Computed properties of InAl6N7 (Imm2)

The starting structure is that of AlN (F-43m), with 1/7 of the Al replaced by In in one ordered arrangement.

Structure relaxed by r2SCAN in our DFT code. Relaxed separately: PBEsol (our DFT code) and the machine-learned potential SevenNet-0.

Computing times, on virtual CPUs of a shared AMD EPYC server
Method | k-points | One run
r2SCAN (our DFT code) | 8×8×8 | 1.9 min on 1 CPU
r2SCAN (VASP) | 8×8×8 | not given
PBEsol (our DFT code) | 8×8×8 | 49 s on 1 CPU
SCAN (VASP) | 8×8×8 | not given
DD-r2SCANH (our DFT code) | 4×4×4 | 55 s on 2 CPUs
HSE06 (VASP) | 4×4×4 | not given
SevenNet-0 | n/a | under 1 s on 1 CPU
One run is the wall time to compute the 14-atom cell from scratch, at fixed geometry with those k-points, plus any analysis of its bands, orbitals and charges, which differs between methods. One run of DD-r2SCANH (our DFT code) leaves out the run for its permittivity.

The hardness isn't simulated, but is estimated as 0.151 times the shear modulus, by Teter's empirical rule. In tests on known covalent crystals, that was typically within 20% of the measured hardness, and at times 50% off. It leaves out the hardening of real samples by alloying, dopants and other defects.

The crystal is orthorhombic, Imm2 (No. 44), with a = 3.142 Å, b = 22.159 Å, c = 4.444 Å. Its sites are N 4d (0, 0.2839, 0.256), 4d (0, 0.1451, 0.257), 4d (0, 0.4191, 0.264), 2a (0, 0, 0.185); Al 4d (0, 0.2148, 0.003), 4d (0, 0.3529, 0.002), 4d (0, 0.0764, 0.999); In 2b (0, 1/2, 0.004). Al has 4 N at 1.87 to 1.92 Å; In has 4 N at 2.12 to 2.13 Å.

Property | Method and value
Formation energy (eV/atom) | r2SCAN gives −1.362, PBEsol gives −1.217, SevenNet-0 gives −1.195
Bulk modulus (GPa) | PBEsol gives 189, SevenNet-0 gives 190
Vickers hardness estimate (GPa) | PBEsol gives 16.0, SevenNet-0 gives 14.3
Shear modulus (GPa) | PBEsol gives 106, SevenNet-0 gives 95

At 0 K, PBEsol finds no imaginary vibration at the zone centre.